Relaxed structures: KPrS2

Films of KPrS2 with (11-20) faces were cut to different thicknesses. Each has the bulk's composition, and bare surfaces. The in-plane lattice was held at the bulk's, and all atoms relaxed.

KPrS2 (R-3m), spin-polarized, relaxed in MS0 (VASP):
{"group": "R-3m", "cell": {"a": 4.214, "c": 21.871}, "sites": [["K", "3a", 0, 0, 0], ["Pr", "3b", 0, 0, 0.5], ["S", "6c", 0, 0, 0.235]]}

The (11-20) surface of KPrS2 (R-3m), 4.1 Å film, spin-polarized, relaxed in PBEsol (our DFT code):
8
Lattice="7.6121 -0.0001 0 -2.2494 6.8051 0 0 0 15.069" pbc="T T F"
K -1.125 3.403 6.434
S 1.641 1.59 6.544
S 3.721 5.215 6.544
Pr 3.806 0 6.939
Pr 2.681 3.403 8.13
S 4.846 1.812 8.525
S 0.517 4.993 8.525
K 0 0 8.635

The (11-20) surface of KPrS2 (R-3m), 4.1 Å film, spin-polarized, relaxed in r2SCAN (VASP):
8
Lattice="7.6592 -0.0351 0 -2.2946 6.942 0 0 0 15.069" pbc="T T F"
K -1.147 3.471 6.414
S 1.652 1.598 6.52
S 3.712 5.309 6.52
Pr 3.83 -0.018 6.938
Pr 2.682 3.453 8.131
S 4.86 1.838 8.549
S 0.505 5.069 8.549
K 0 0 8.655

The (11-20) surface of KPrS2 (R-3m), 4.1 Å film, spin-polarized, relaxed in MS0 (VASP):
8
Lattice="7.6636 -0.041 0 -2.3011 6.9617 0 0 0 15.069" pbc="T T F"
K -1.151 3.481 6.395
S 1.649 1.57 6.52
S 3.714 5.35 6.52
Pr 3.832 -0.02 6.989
Pr 2.681 3.46 8.08
S 4.864 1.869 8.549
S 0.498 5.051 8.549
K 0 0 8.674
